Computed properties of Cr4Al2SiC (P-3m1)

Cr4Al2SiC was modelled from Cr2AlC (P63/mmc) by making a 1 + 1 superlattice of C and Si (0001) planes.

How was it computed?
We optimised the atoms and lattice with plane-wave r2SCAN in VASP, keeping the symmetry. We then ran RPA@r2SCAN (VASP) on the result. For comparison we relaxed it with PBEsol (VASP).

Computing times, on virtual CPUs of a shared Intel Xeon server
Method | k-points | One run
r2SCAN (VASP) | 16×16×3 | not given
r2SCAN (GPAW) | 16×16×3 | 2.1 min on 8 CPUs
PBEsol (VASP) | 16×16×3 | not given
rSCAN (VASP) | 16×16×3 | not given
mBEEF (VASP) | 16×16×3 | not given
RPA@r2SCAN (VASP) | n/a | not given
One run is the wall time to compute the 8-atom cell from scratch, at fixed geometry with those k-points, plus any analysis of its bands, orbitals and charges, which differs between methods. The RPA's time for a cell covers about twenty starts of its program, on the primitive cell and several k-meshes, which count as one run.

The properties listed below are for a state with no moment on Cr. The formation energy's elemental references include diamond-cubic C. The RPA's numerical error is about 5 meV per atom in a crystal with a clear gap and 15 in one without, or at times three times that, so it doesn't resolve smaller differences. Its formation energies count from magnetic elements whose own energies can be 0.1 to 0.2 eV per atom off. The density of states is a broadened average over interpolated bands, and can be 20% or more from the value at the Fermi level itself.

Where are the atoms?
{"space_group": "P-3m1 (No. 164)", "abc_angstrom": [2.735, 2.735, 14.47], "angles": [90, 90, 120], "sites": [["Si", "1a", 0, 0, 0], ["C", "1b", 0, 0, 0.5], ["Al", "2d", 0.3333, 0.6667, 0.2788], ["Cr", "2d", 0.6667, 0.3333, 0.423], ["Cr", "2d", 0.6667, 0.3333, 0.134]]}

What does the calculation predict?
Property | r2SCAN | PBEsol | RPA@r2SCAN
Formation energy (eV/atom) | 0.068 | −0.118 | −0.094
Volume per atom (Å³) | 11.71 | 11.61 | n/a
Density of states within 0.4 eV of E_F (states/eV per atom) | 0.80 | 0.90 | n/a

It has no band gap in r2SCAN, and the states at the Fermi level are mainly Cr d.

What is known of its stability?
At 0 K, the machine-learned potential SevenNet-l3i5 finds no imaginary vibration in a supercell of 32 atoms. In r2SCAN it is unstable against its elements.